Relaxed structures: InCuGa2O4

In InCuGa2O4, every Ga atom was replaced by Al or Sc. Each began in the structure of InCuGa2O4, and the atoms and the lattice relaxed within its symmetry.

InCuGa2O4 (P-6m2), relaxed in r2SCAN (VASP):
{"group": "P-6m2", "cell": {"a": 2.986, "c": 12.277}, "sites": [["Cu", "1a", 0, 0, 0], ["Ga", "2i", "2/3", "1/3", 0.2329], ["In", "1d", "1/3", "2/3", 0.5], ["O", "2g", 0, 0, 0.151], ["O", "2h", "1/3", "2/3", 0.3157]]}

InCuGa2O4 (P-6m2), relaxed in LDA (CP2K):
{"group": "P-6m2", "cell": {"a": 2.965, "c": 12.184}, "sites": [["Cu", "1a", 0, 0, 0], ["Ga", "2i", "2/3", "1/3", 0.233], ["In", "1d", "1/3", "2/3", 0.5], ["O", "2g", 0, 0, 0.1506], ["O", "2h", "1/3", "2/3", 0.316]]}

InCuAl2O4 (P-6m2), relaxed in r2SCAN (VASP):
{"group": "P-6m2", "cell": {"a": 2.875, "c": 12.099}, "sites": [["Al", "2i", "2/3", "1/3", 0.2329], ["Cu", "1a", 0, 0, 0], ["In", "1d", "1/3", "2/3", 0.5], ["O", "2g", 0, 0, 0.1541], ["O", "2h", "1/3", "2/3", 0.3127]]}

InCuAl2O4 (P-6m2), relaxed in LDA (CP2K):
{"group": "P-6m2", "cell": {"a": 2.847, "c": 11.994}, "sites": [["Al", "2i", "2/3", "1/3", 0.2329], ["Cu", "1a", 0, 0, 0], ["In", "1d", "1/3", "2/3", 0.5], ["O", "2g", 0, 0, 0.154], ["O", "2h", "1/3", "2/3", 0.3129]]}

InCuSc2O4 (P-6m2), relaxed in r2SCAN (VASP):
{"group": "P-6m2", "cell": {"a": 3.194, "c": 12.356}, "sites": [["Cu", "1a", 0, 0, 0], ["In", "1d", "1/3", "2/3", 0.5], ["O", "2g", 0, 0, 0.1481], ["O", "2h", "1/3", "2/3", 0.3172], ["Sc", "2i", "2/3", "1/3", 0.2316]]}

InCuSc2O4 (P-6m2), relaxed in PBEsol (VASP):
{"group": "P-6m2", "cell": {"a": 3.177, "c": 12.295}, "sites": [["Cu", "1a", 0, 0, 0], ["In", "1d", "1/3", "2/3", 0.5], ["O", "2g", 0, 0, 0.1478], ["O", "2h", "1/3", "2/3", 0.3167], ["Sc", "2i", "2/3", "1/3", 0.2312]]}

InCuSc2O4 (P-6m2), relaxed in LDA (CP2K):
{"group": "P-6m2", "cell": {"a": 3.139, "c": 12.208}, "sites": [["Cu", "1a", 0, 0, 0], ["In", "1d", "1/3", "2/3", 0.5], ["O", "2g", 0, 0, 0.1481], ["O", "2h", "1/3", "2/3", 0.3166], ["Sc", "2i", "2/3", "1/3", 0.2312]]}

InCuAl2O4 (P-6m2), held on the lattice of InCuGa2O4, relaxed in r2SCAN (VASP):
{"group": "P-6m2", "cell": {"a": 2.985, "c": 12.277}, "sites": [["Al", "2i", "2/3", "1/3", 0.2316], ["Cu", "1a", 0, 0, 0], ["In", "1d", "1/3", "2/3", 0.5], ["O", "2g", 0, 0, 0.1543], ["O", "2h", "1/3", "2/3", 0.3096]]}

InCuAl2O4 (P-6m2), held on the lattice of InCuGa2O4, relaxed in PBEsol (VASP):
{"group": "P-6m2", "cell": {"a": 2.986, "c": 12.25}, "sites": [["Al", "2i", "2/3", "1/3", 0.2311], ["Cu", "1a", 0, 0, 0], ["In", "1d", "1/3", "2/3", 0.5], ["O", "2g", 0, 0, 0.1533], ["O", "2h", "1/3", "2/3", 0.3094]]}

InCuAl2O4 (P-6m2), held on the lattice of InCuGa2O4, relaxed in LDA (CP2K):
{"group": "P-6m2", "cell": {"a": 2.965, "c": 12.183}, "sites": [["Al", "2i", "2/3", "1/3", 0.2312], ["Cu", "1a", 0, 0, 0], ["In", "1d", "1/3", "2/3", 0.5], ["O", "2g", 0, 0, 0.1538], ["O", "2h", "1/3", "2/3", 0.3093]]}
